Computed properties of Ba2ZnO3 (Pnma)

Ba2ZnO3 was derived from Ba2ZnS3 (Pnma) by replacing S by O.

How was it computed?
PBE: plane-wave DFT (VASP), gave the structure
HSE06@PBE: hybrid DFT (GPAW), at the PBE geometry
MACE-MPA-0: machine-learned potential, relaxed for itself
LAK: meta-GGA DFT (VASP), at the PBE geometry

Computing times, on virtual CPUs of a shared server
Method | k-points | One run
PBE (VASP) | 2×6×2 | not given
LAK (VASP) | 2×6×2 | not given
HSE06@PBE (GPAW) | 1×3×1 | 1.9 min on 8 CPUs
MACE-MPA-0 | n/a | under 1 s on 1 CPU
One run is the wall time to compute the 24-atom cell from scratch, at fixed geometry with those k-points, plus any analysis of its bands, orbitals and charges, which differs between methods.

Where are the atoms?
data_Ba2ZnO3
_symmetry_space_group_name_H-M 'Pnma'
_symmetry_Int_Tables_number 62
_cell_length_a 10.513
_cell_length_b 3.718
_cell_length_c 11.024
_cell_angle_alpha 90
_cell_angle_beta 90
_cell_angle_gamma 90
loop_
_atom_site_label
_atom_site_fract_x
_atom_site_fract_y
_atom_site_fract_z
O1 0.0633 0.25 0.6389
O2 0.2269 0.25 0.2843
O3 0.1393 0.75 0.0557
Zn1 0.2426 0.25 0.6945
Ba1 0.4903 0.25 0.3321
Ba2 0.1663 0.75 0.4723

What does the calculation predict?
Property | Method and value
Band gap (eV) | PBE gives 2.35, HSE06@PBE gives 3.95, LAK gives 3.03
Formation energy (eV/atom) | PBE gives −2.164, MACE-MPA-0 gives −2.284
Volume per atom (Å³) | PBE gives 17.95, MACE-MPA-0 gives 17.96
Bulk modulus (GPa) | MACE-MPA-0 gives 69
Harmonic-mean electron mass (m_e) | PBE gives 0.378
Harmonic-mean hole mass (m_e) | PBE gives 1.29
Highest TO phonon at Γ (cm⁻¹) | MACE-MPA-0 gives 491

In PBE the gap is direct; the valence edge is mainly O p.

What is known of its stability?
At 0 K, local-orbital PBE+D4 in the program CP2K finds no imaginary vibration at the zone centre.